Trigonal TiV3W2N6 from first principles

This crystal was modelled from TiTa3W2N6 (P3m1; itself made from WN by substitution) by replacing Ta by V.

Method
Structure relaxed by PBEsol in the program VASP. Also run on that structure: the hybrid HSE06 (VASP). Relaxed separately: the machine-learned potential PET-OMat-S and BEEF-vdW (VASP).

Computing times, on virtual CPUs of a shared AMD EPYC server
Method | k-points | One run
PBEsol (VASP) | 14×14×2 | not given
BEEF-vdW (VASP) | 14×14×2 | not given
HSE06 (VASP) | 14×14×2 | not given
RPA@r2SCAN (VASP) | n/a | not given
PET-OMat-S | n/a | under 1 s on 1 CPU
PBEsol+DMFT (w2dynamics) | 16×16×2 | 9.2 min on 16 CPUs
One run is the wall time to compute the 12-atom cell from scratch, at fixed geometry with those k-points, plus any analysis of its bands, orbitals and charges, which differs between methods. HSE06 (VASP) takes its exact exchange from every second k-point along each axis. The RPA's time for a cell covers about twenty starts of its program, on the primitive cell and several k-meshes, which count as one run. DMFT's k-points and times are for primitive cells, which can have fewer atoms, and one run covers its bands and all the iterations of its loop.

HSE06 tends to make a metal's bands too wide and its moments too large, so a GGA is often nearer to measurement. BEEF-vdW is a GGA with nonlocal correlation for dispersion forces, fitted with surface chemistry in mind. The density of states is a broadened average over interpolated bands, and can be 20% or more from the value at the Fermi level itself.

Structure
The crystal is trigonal, P3m1 (No. 156), with a = 2.794 Å, c = 16.276 Å. Its sites are N 1a (0, 0, 0.0049), 1a (0, 0, 0.1639), 1a (0, 0, 0.3242), 1a (0, 0, 0.4994), 1a (0, 0, 0.6741), 1a (0, 0, 0.8335); Ti 1b (1/3, 2/3, 0.9199); V 1b (1/3, 2/3, 0.0825), 1b (1/3, 2/3, 0.2423), 1b (1/3, 2/3, 0.7566); W 1b (1/3, 2/3, 0.4106), 1b (1/3, 2/3, 0.5881).

Properties
Formation energy (eV/atom): PBEsol gives −1.085, PET-OMat-S gives −0.959, BEEF-vdW gives −0.786
Volume per atom (Å³): PBEsol gives 9.17, PET-OMat-S gives 9.42, BEEF-vdW gives 9.49
Bulk modulus (GPa): PET-OMat-S gives 331
Density of states within 0.4 eV of E_F (states/eV per atom): PBEsol gives 0.44, HSE06 gives 0.32, BEEF-vdW gives 0.47

It has no band gap in PBEsol, and the states at the Fermi level are mainly V d and W d. It has none in HSE06 either. Dynamical mean-field theory (PBEsol+DMFT in w2dynamics; U = 4.6 eV and J = 0.57 eV on Ti d; U = 5.8 eV and J = 0.64 eV on V d; a static U of 6 eV on N p) describes the paramagnet at 600 K. Such results depend on U and J, and some true Mott insulators stay metals. The paramagnet is a Fermi liquid. It has a mass enhancement of 1.2 and no large unscreened d moment.

Stability
At 0 K, PET-OMat-S finds no imaginary vibration in a supercell of 48 atoms. The RPA's numerical error is about 5 meV per atom in a crystal with a clear gap and 15 in one without, or at times three times that, so it doesn't resolve smaller differences. In RPA@r2SCAN (VASP), at the PBEsol geometry and so with some strain energy, this crystal's formation energy from the elements is −0.873 eV/atom.